La3MnO6 (Cmc21)

The starting structure is that of Ho3GaO6 (Cmc21), with Ga replaced by Mn, and Ho replaced by La.

Method
VASP relaxed the atoms and the lattice in PBE+U, with PBE PAW potentials (O, Mn_pv, La), a 520 eV cutoff, Gaussian smearing of 0.05 eV, U = 3.9 eV on Mn d and 3×3×4 k-points along the computed cell's own vectors. r2SCAN was run once at that geometry, with no U, from the same starting spins. The spins are collinear and spin–orbit coupling is left out, so no moment has an orbital part. An atom's moment is the part within a sphere round it, so the atoms' moments needn't add up to the cell's. In a test, such moments on V to Ni lay typically 0.2 to 0.4 μB from measured ordered moments. In a test, a search of spin orders like the one below ended with antiparallel spins for three in four known antiferromagnets, and with parallel ones for seven in eight ferromagnets.

Computing times, on virtual CPUs of a shared Intel Xeon server
Method | k-points | Work | Runs | Total CPU time
PBE+U (VASP) | 3×3×4 | 1 cell of 20 atoms, relaxed | 3 | 68 min
r2SCAN (VASP) | 3×3×4 | 1 cell of 20 atoms, fixed geometry | 1 | 44 min
A total includes any relaxation, mostly from another method's geometry, and further runs for band edges, spin states, other properties or references, whose cells and meshes can differ.

The PBE+U formation energy is against the pure elements, each relaxed by the same method but with no U on Mn. It includes the fitted corrections of Wang et al. (2021) that the Materials Project uses: −0.687 eV for each O and −1.668 eV for each Mn. In a test on known compounds, such values lay typically 0.05 eV per atom from measured enthalpies, and over 0.18 in one case of ten. It doesn't show whether the crystal is stable against other compounds.

Results
Net spin moment of the 20-atom cell: PBE+U gives 8.00 μB, r2SCAN gives 8.00 μB
Formation energy: PBE+U gives −3.380 eV/atom
Volume: PBE+U gives 16.21 Å³ per atom

In PBE+U the state given has parallel spins, and a gap at the computed k-points. Its spins started with sizes of 5 μB on Mn. The crystal was first relaxed from a start with parallel spins, and one other pattern of signs was then tried at that geometry. The first state is the one given. The other had antiparallel spins that cancel, and lay 4 meV per atom of Mn above it. So small a difference leaves the true order open. The relaxation kept the symmetry of the atoms and their starting spins. Any distortions of under 0.02 Å were then averaged out.

Structure
The crystal is orthorhombic, Cmc21 (No. 36), with a = 9.562 Å, b = 11.794 Å, c = 5.748 Å. These and the sites are of the conventional cell, and the computed one has 20 atoms.

Element | Site | Position | Spin moment in PBE+U (μB) | Spin moment in r2SCAN (μB)
O | 4a | 0, 0.2163, 0.6777 | −0.01 | 0.03
O | 4a | 0, 0.0491, 0.1950 | −0.04 | 0.01
O | 8b | 0.3430, 0.0103, 0.2034 | 0.00 | 0.00
O | 8b | 0.1553, 0.2539, 0.1657 | 0.02 | 0.06
Mn | 4a | 0, 0.1775, 0.0027 | 3.80 | 3.60
La | 4a | 0, 0.3954, 0.4322 | 0.01 | 0.01
La | 8b | 0.2001, 0.1125, 0.4690 | 0.02 | 0.02